CsKS2 (P-62m)

CsKS2 was modelled from KS (P-62m) by replacing 50% of the K by Cs in an ordered pattern.

How was it computed?
Structure relaxed by r2SCAN in the program VASP. Also run on that structure: the hybrid HSE06 (Quantum ESPRESSO). Relaxed separately: PBEsol (VASP) and the machine-learned potential PET-OMAD-S.

Computing times, on virtual CPUs of a shared Intel Xeon server
Method | k-points | One run
r2SCAN (VASP) | 4×4×5 | not given
r2SCAN (GPAW) | 4×4×5 | not given
PBEsol (VASP) | 4×4×5 | not given
TPSS (Quantum ESPRESSO) | 4×4×5 | 5.7 min on 2 CPUs
HSE06 (Quantum ESPRESSO) | 2×2×3 | 5.4 min on 4 CPUs
PET-OMAD-S | n/a | under 1 s on 1 CPU
One run is the wall time to compute the 12-atom cell from scratch, at fixed geometry with those k-points, plus any analysis of its bands, orbitals and charges, which differs between methods.

The HSE06 k-mesh misses a band edge, which was reached by a step of 0.36 eV along the r2SCAN bands. The formation energy's elemental references include the S8 molecule.

Where are the atoms?
{"space_group": "P-62m (No. 189)", "abc_angstrom": [8.761, 8.761, 6.465], "angles": [90, 90, 120], "sites": [["S", "4h", 0.3333, 0.6667, 0.1633], ["S", "2e", 0, 0, 0.3353], ["Cs", "3g", 0, 0.6279, 0.5], ["K", "3f", 0, 0.3059, 0]]}

Cs has 6 S at 3.43 to 3.52 Å; K has 6 S at 3.23 to 3.45 Å.

What does the calculation predict?
Property | r2SCAN | HSE06 | PBEsol | PET-OMAD-S
Band gap (eV) | 1.93 | 2.64 | 1.54 | n/a
Formation energy (eV/atom) | −1.114 | n/a | −0.962 | −0.972
Volume per atom (Å³) | 35.81 | n/a | 34.42 | 34.17
Bulk modulus (GPa) | n/a | n/a | n/a | 18
Harmonic-mean electron mass (m_e) | 0.553 | n/a | 0.534 | n/a

In r2SCAN the gap is direct; the valence edge is mainly S p; the conduction edge is mainly S p and S s.

What is known of its stability?
At 0 K, PET-OMAD-S finds no imaginary vibration in a supercell of 24 atoms. Its r2SCAN energy of mixing from KS and CsS in the P-62m structure is +13 meV/atom.